Relaxed structures from a DFT study of SiGe (F-43m) with N on 3.7% of the Ge sites (8.7×10²⁰ cm⁻³); ordered alloy, periodic array of neutral dopants, at the undoped r2SCAN lattice

They can include metastable forms, forms that only their symmetry keeps from distorting, and reference structures, such as a clean host or a free molecule. Many lattices were held, and may come from another functional.

A doped cell (Ge26Si27N, net moment 1 μB), relaxed in r2SCAN on the undoped crystal's lattice:
{"group": "R3m", "cell": {"a": 11.767, "c": 28.822}, "sites": [["Ge", "3a", 0, 0, 0.3344], ["Ge", "3a", 0, 0, 0.6667], ["Ge", "9b", 0.1091, 0.5545, 0.5531], ["Ge", "9b", 0.1102, 0.5551, 0.891], ["Ge", "9b", 0.1107, 0.5553, 0.2225], ["Ge", "9b", 0.2174, 0.1087, 0.1112], ["Ge", "9b", 0.2217, 0.4433, 0.4433], ["Ge", "9b", 0.2217, 0.4435, 0.1118], ["Ge", "18c", 0.0013, 0.3224, 0.0004], ["N", "3a", 0, 0, 0.0204], ["Si", "3a", 0, 0, 0.2513], ["Si", "3a", 0, 0, 0.5834], ["Si", "3a", 0, 0, 0.9097], ["Si", "9b", 0.1096, 0.5548, 0.4695], ["Si", "9b", 0.111, 0.5555, 0.1391], ["Si", "9b", 0.111, 0.5555, 0.8077], ["Si", "9b", 0.181, 0.0905, 0.0287], ["Si", "9b", 0.2216, 0.4432, 0.3601], ["Si", "9b", 0.2222, 0.4444, 0.0283], ["Si", "18c", 0.0001, 0.3312, 0.917]]}

A doped cell (Ge26Si27N), relaxed in r2SCAN on the undoped crystal's lattice:
{"group": "F-43m", "cell": {"a": 16.64}, "sites": [["Ge", "16e", 0.1667, 0.1667, 0.6667], ["Ge", "16e", 0.1667, 0.1667, 0.3333], ["Ge", "24f", 0, 0, 0.3331], ["Ge", "48h", 0.0003, 0.1635, 0.1635], ["N", "4a", 0, 0, 0], ["Si", "4c", 0.25, 0.25, 0.25], ["Si", "16e", 0.0718, 0.0718, 0.9282], ["Si", "16e", 0.0833, 0.0833, 0.5833], ["Si", "24g", 0.0835, 0.25, 0.75], ["Si", "48h", 0.0835, 0.0835, 0.2498]]}
